Relaxed structures: CoPtNi3Al3

Films of CoPtNi3Al3 with (110) faces were cut to different thicknesses. Each has the bulk's composition, and bare surfaces. The in-plane lattice was held at the bulk's, and all atoms relaxed.

The (110) surface of CoPtNi3Al3 (P4mm), 4.0 Å film, relaxed in r2SCAN:
16
Lattice="11.8283 0 0 0 4.0058 0 0 0 15.0006" pbc="T T F"
Al 1.604 0 6.347
Al 7.312 0 6.281
Al 4.412 0 6.444
Pt 10.328 0 6.572
Co 3.014 2.003 6.559
Ni 5.887 2.003 6.598
Ni 0.295 2.003 6.678
Ni 8.546 2.003 6.68
Ni 0.295 0 8.322
Ni 8.546 0 8.32
Co 3.014 0 8.442
Ni 5.887 0 8.402
Pt 10.328 2.003 8.428
Al 4.412 2.003 8.557
Al 1.604 2.003 8.653
Al 7.312 2.003 8.72

The (110) surface of CoPtNi3Al3 (P4mm), 4.0 Å film, relaxed in PBEsol:
16
Lattice="11.805 0 0 0 4.0009 0 0 0 15.0006" pbc="T T F"
Al 1.586 0 6.318
Al 7.311 0 6.269
Al 4.396 0 6.427
Pt 10.316 0 6.578
Co 2.995 2 6.575
Ni 5.88 2 6.613
Ni 0.292 2 6.68
Ni 8.542 2 6.681
Ni 0.292 0 8.32
Ni 8.542 0 8.319
Co 2.995 0 8.426
Ni 5.88 0 8.388
Pt 10.316 2 8.422
Al 4.396 2 8.574
Al 1.586 2 8.682
Al 7.311 2 8.732

The (110) surface of CoPtNi3Al3 (P4mm), 6.0 Å film, relaxed in r2SCAN:
24
Lattice="11.8283 0 0 0 4.0058 0 0 0 17.0012" pbc="T T F"
Al 7.356 0 6.341
Al 1.551 0 6.385
Al 4.413 0 6.404
Co 3.024 2.003 6.549
Pt 10.343 0 6.617
Ni 5.856 2.003 6.561
Ni 8.615 2.003 6.614
Ni 0.243 2.003 6.655
Ni 0.3 0 8.501
Co 3.043 0 8.501
Ni 5.844 0 8.501
Ni 8.552 0 8.501
Al 1.67 2.003 8.501
Al 4.411 2.003 8.501
Al 7.249 2.003 8.501
Pt 10.329 2.003 8.501
Ni 0.243 2.003 10.346
Pt 10.343 0 10.384
Ni 5.856 2.003 10.441
Ni 8.615 2.003 10.388
Co 3.024 2.003 10.452
Al 1.551 0 10.617
Al 4.413 0 10.597
Al 7.356 0 10.66

The (110) surface of CoPtNi3Al3 (P4mm), 6.0 Å film, relaxed in PBEsol:
24
Lattice="11.805 0 0 0 4.0009 0 0 0 17.0012" pbc="T T F"
Al 7.358 0 6.328
Al 1.535 0 6.367
Al 4.397 0 6.401
Pt 10.326 0 6.631
Co 3.008 2 6.552
Ni 5.851 2 6.562
Ni 8.619 2 6.615
Ni 0.226 2 6.651
Ni 0.295 0 8.501
Co 3.03 0 8.501
Ni 5.838 0 8.501
Ni 8.542 0 8.501
Al 1.656 2 8.501
Al 4.399 2 8.501
Al 7.243 2 8.501
Pt 10.311 2 8.501
Ni 0.226 2 10.35
Pt 10.326 0 10.37
Co 3.008 2 10.449
Ni 5.851 2 10.439
Ni 8.619 2 10.386
Al 1.535 0 10.635
Al 4.397 0 10.6
Al 7.358 0 10.674

The (110) surface of CoPtNi3Al3 (P4mm), 8.0 Å film, relaxed in r2SCAN:
32
Lattice="11.8283 0 0 0 4.0058 0 0 0 19.0018" pbc="T T F"
Al 7.344 0 6.33
Al 1.545 0 6.375
Al 4.413 0 6.357
Co 3.016 2.003 6.549
Pt 10.358 0 6.619
Ni 5.856 2.003 6.553
Ni 8.627 2.003 6.649
Ni 0.237 2.003 6.692
Ni 0.289 0 8.492
Co 3.056 0 8.491
Ni 5.828 0 8.484
Ni 8.57 0 8.462
Al 1.656 2.003 8.522
Al 4.412 2.003 8.476
Al 7.261 2.003 8.513
Pt 10.329 2.003 8.545
Al 1.656 0 10.48
Al 4.412 0 10.526
Al 7.261 0 10.489
Pt 10.329 0 10.457
Ni 0.289 2.003 10.51
Co 3.056 2.003 10.51
Ni 5.828 2.003 10.518
Ni 8.57 2.003 10.54
Ni 0.237 0 12.31
Ni 5.856 0 12.448
Ni 8.627 0 12.353
Pt 10.358 2.003 12.383
Co 3.016 0 12.453
Al 1.545 2.003 12.626
Al 4.413 2.003 12.645
Al 7.344 2.003 12.671

The (110) surface of CoPtNi3Al3 (P4mm), 8.0 Å film, relaxed in PBEsol:
32
Lattice="11.805 0 0 0 4.0009 0 0 0 19.0018" pbc="T T F"
Al 4.397 0 6.348
Al 7.35 0 6.32
Al 1.529 0 6.361
Pt 10.337 0 6.636
Co 3.002 2 6.552
Ni 5.851 2 6.554
Ni 0.223 2 6.693
Ni 8.628 2 6.653
Ni 0.279 0 8.496
Co 3.046 0 8.488
Ni 5.82 0 8.476
Ni 8.562 0 8.47
Al 1.648 2 8.523
Al 4.401 2 8.48
Al 7.251 2 8.513
Pt 10.311 2 8.55
Al 1.648 0 10.478
Al 4.401 0 10.521
Al 7.251 0 10.489
Pt 10.311 0 10.452
Ni 0.279 2 10.506
Co 3.046 2 10.514
Ni 5.82 2 10.526
Ni 8.562 2 10.532
Ni 0.223 0 12.309
Ni 8.628 0 12.349
Co 3.002 0 12.45
Ni 5.851 0 12.448
Pt 10.337 2 12.366
Al 1.529 2 12.641
Al 4.397 2 12.653
Al 7.35 2 12.682

The (110) surface of CoPtNi3Al3 (P4mm), 10.0 Å film, relaxed in r2SCAN:
40
Lattice="11.8283 0 0 0 4.0058 0 0 0 21.0023" pbc="T T F"
Al 1.53 0 6.393
Al 4.407 0 6.371
Al 7.365 0 6.353
Co 3.006 2.003 6.549
Ni 5.858 2.003 6.542
Pt 10.355 0 6.624
Ni 8.636 2.003 6.621
Ni 0.237 2.003 6.663
Ni 0.27 0 8.516
Co 3.038 0 8.51
Ni 5.84 0 8.488
Ni 8.596 0 8.498
Al 1.632 2.003 8.516
Al 4.409 2.003 8.457
Al 7.278 2.003 8.496
Pt 10.337 2.003 8.542
Al 1.606 0 10.501
Al 4.418 0 10.501
Al 7.299 0 10.501
Pt 10.341 0 10.501
Ni 0.25 2.003 10.501
Co 3.055 2.003 10.501
Ni 5.826 2.003 10.501
Ni 8.612 2.003 10.501
Ni 0.27 0 12.487
Co 3.038 0 12.493
Ni 5.84 0 12.515
Ni 8.596 0 12.504
Al 1.632 2.003 12.486
Al 4.409 2.003 12.546
Al 7.278 2.003 12.507
Pt 10.337 2.003 12.461
Ni 0.237 2.003 14.34
Pt 10.355 0 14.378
Ni 8.636 2.003 14.381
Co 3.006 2.003 14.453
Ni 5.858 2.003 14.461
Al 1.53 0 14.61
Al 4.407 0 14.632
Al 7.365 0 14.65

The (110) surface of CoPtNi3Al3 (P4mm), 10.0 Å film, relaxed in PBEsol:
40
Lattice="11.805 0 0 0 4.0009 0 0 0 21.0023" pbc="T T F"
Al 7.371 0 6.341
Al 1.513 0 6.378
Al 4.39 0 6.362
Ni 5.855 2 6.543
Pt 10.335 0 6.643
Co 2.99 2 6.551
Ni 8.641 2 6.629
Ni 0.22 2 6.668
Ni 0.26 0 8.522
Co 3.028 0 8.509
Ni 5.832 0 8.481
Ni 8.588 0 8.506
Al 1.624 2 8.519
Al 4.397 2 8.457
Al 7.27 2 8.497
Pt 10.319 2 8.549
Al 1.603 0 10.501
Al 4.407 0 10.501
Al 7.284 0 10.501
Pt 10.321 0 10.501
Ni 0.238 2 10.501
Co 3.047 2 10.501
Ni 5.817 2 10.501
Ni 8.605 2 10.501
Ni 0.26 0 12.48
Co 3.028 0 12.493
Ni 5.832 0 12.521
Ni 8.588 0 12.496
Al 1.624 2 12.483
Al 4.397 2 12.546
Al 7.27 2 12.505
Pt 10.319 2 12.453
Ni 0.22 2 14.334
Pt 10.335 0 14.36
Ni 8.641 2 14.373
Co 2.99 2 14.451
Ni 5.855 2 14.459
Al 1.513 0 14.624
Al 4.39 0 14.641
Al 7.371 0 14.661
